Mg3ZnSn2O8 (R-3m)

Mg3ZnSn2O8 was derived from Mg3ZnSi2O8 (R-3m; itself made from Mg2SiO4 by substitution) by replacing Si by Sn.

Method
PBEsol: plane-wave DFT (GPAW), gave the structure
HSE06: hybrid DFT (VASP), at the PBEsol geometry
MACE-MPA-0: machine-learned potential, relaxed for itself
mBJ: DFT with a model potential (VASP), at the PBEsol geometry

Computing times, on virtual CPUs of a shared server
Method | k-points | One run
PBEsol (GPAW) | 5×5×5 | 4.5 min on 2 CPUs
mBJ (VASP) | 5×5×5 | not given
HSE06 (VASP) | 3×3×3 | not given
MACE-MPA-0 | n/a | under 1 s on 1 CPU
One run is the wall time to compute the 14-atom cell from scratch, at fixed geometry with those k-points, plus any analysis of its bands, orbitals and charges, which differs between methods.

Properties
Property | Method and value
Band gap (eV) | PBEsol gives 1.27, HSE06 gives 3.05, mBJ gives 2.83
Formation energy (eV/atom) | PBEsol gives −2.106, MACE-MPA-0 gives −2.182
Volume per atom (Å³) | PBEsol gives 11.34, MACE-MPA-0 gives 11.70
Bulk modulus (GPa) | MACE-MPA-0 gives 150
Harmonic-mean electron mass (m_e) | PBEsol gives 0.242, mBJ gives 0.379

In PBEsol the gap is nearly direct; the valence edge is mainly O p.

Stability
At 0 K, MACE-MPA-0 finds no imaginary vibration at the zone centre.

Structure
data_Mg3ZnSn2O8
_symmetry_space_group_name_H-M 'R-3m'
_symmetry_Int_Tables_number 166
_cell_length_a 6.09
_cell_length_b 6.09
_cell_length_c 14.832
_cell_angle_alpha 90
_cell_angle_beta 90
_cell_angle_gamma 120
loop_
_atom_site_label
_atom_site_fract_x
_atom_site_fract_y
_atom_site_fract_z
O1 0.1759 0.3519 0.0801
O2 0 0 0.2579
Mg1 0 0.5 0
Sn1 0 0 0.1252
Zn1 0 0 0.5

Mg has 6 O at 2.08 Å; Zn has 6 O at 2.10 Å; Sn has 4 O at 1.97 Å.